Relaxed structures: Rh2InSi

In Rh2InSi, one In atom in 8 was replaced by Ag, Cd or Sn. All runs used one cell of 32 atoms, in which the atoms and the lattice relaxed.

Rh2InSi (P4/mmm), relaxed in PBEsol (GPAW):
{"group": "P4/mmm", "cell": {"a": 2.898, "c": 6.939}, "sites": [["In", "1c", 0.5, 0.5, 0], ["Rh", "2g", 0, 0, 0.2954], ["Si", "1d", 0.5, 0.5, 0.5]]}

Ag substituting for In in Rh2InSi (P4/mmm), 1 in 8, relaxed in r2SCAN (VASP):
{"group": "I4/mmm", "cell": {"a": 8.172, "c": 13.964}, "sites": [["Ag", "2a", 0, 0, 0], ["In", "2b", 0, 0, 0.5], ["In", "4c", 0, 0.5, 0], ["In", "8h", 0.2415, 0.2415, 0], ["Rh", "16n", 0, 0.2492, 0.353], ["Rh", "16n", 0, 0.2524, 0.1508], ["Si", "4d", 0, 0.5, 0.25], ["Si", "4e", 0, 0, 0.2498], ["Si", "8f", 0.25, 0.25, 0.25]]}

Ag substituting for In in Rh2InSi (P4/mmm), 1 in 8, relaxed in PBEsol (GPAW):
{"group": "I4/mmm", "cell": {"a": 8.163, "c": 13.896}, "sites": [["Ag", "2a", 0, 0, 0], ["In", "2b", 0, 0, 0.5], ["In", "4c", 0, 0.5, 0], ["In", "8h", 0.2413, 0.2413, 0], ["Rh", "16n", 0, 0.2492, 0.354], ["Rh", "16n", 0, 0.2521, 0.15], ["Si", "4d", 0, 0.5, 0.25], ["Si", "4e", 0, 0, 0.25], ["Si", "8f", 0.25, 0.25, 0.25]]}

Cd substituting for In in Rh2InSi (P4/mmm), 1 in 8, relaxed in r2SCAN (VASP):
{"group": "I4/mmm", "cell": {"a": 8.185, "c": 13.973}, "sites": [["Cd", "2a", 0, 0, 0], ["In", "2b", 0, 0, 0.5], ["In", "4c", 0, 0.5, 0], ["In", "8h", 0.2467, 0.2467, 0], ["Rh", "16n", 0, 0.2493, 0.3519], ["Rh", "16n", 0, 0.2518, 0.1498], ["Si", "4d", 0, 0.5, 0.25], ["Si", "4e", 0, 0, 0.2492], ["Si", "8f", 0.25, 0.25, 0.25]]}

Cd substituting for In in Rh2InSi (P4/mmm), 1 in 8, relaxed in PBEsol (GPAW):
{"group": "I4/mmm", "cell": {"a": 8.181, "c": 13.888}, "sites": [["Cd", "2a", 0, 0, 0], ["In", "2b", 0, 0, 0.5], ["In", "4c", 0, 0.5, 0], ["In", "8h", 0.2464, 0.2464, 0], ["Rh", "16n", 0, 0.2494, 0.3529], ["Rh", "16n", 0, 0.2515, 0.1488], ["Si", "4d", 0, 0.5, 0.25], ["Si", "4e", 0, 0, 0.2494], ["Si", "8f", 0.25, 0.25, 0.25]]}

Sn substituting for In in Rh2InSi (P4/mmm), 1 in 8, relaxed in r2SCAN (VASP):
{"group": "I4/mmm", "cell": {"a": 8.215, "c": 13.935}, "sites": [["In", "2b", 0, 0, 0.5], ["In", "4c", 0, 0.5, 0], ["In", "8h", 0.2479, 0.2479, 0.5], ["Rh", "16n", 0, 0.2488, 0.1482], ["Rh", "16n", 0, 0.2507, 0.3512], ["Si", "4d", 0, 0.5, 0.25], ["Si", "4e", 0, 0, 0.2514], ["Si", "8f", 0.25, 0.25, 0.25], ["Sn", "2a", 0, 0, 0]]}

Sn substituting for In in Rh2InSi (P4/mmm), 1 in 8, relaxed in PBEsol (GPAW):
{"group": "I4/mmm", "cell": {"a": 8.215, "c": 13.854}, "sites": [["In", "2b", 0, 0, 0.5], ["In", "4c", 0, 0.5, 0], ["In", "8h", 0.2477, 0.2477, 0.5], ["Rh", "16n", 0, 0.2491, 0.147], ["Rh", "16n", 0, 0.2506, 0.3522], ["Si", "4d", 0, 0.5, 0.25], ["Si", "4e", 0, 0, 0.2511], ["Si", "8f", 0.25, 0.25, 0.25], ["Sn", "2a", 0, 0, 0]]}
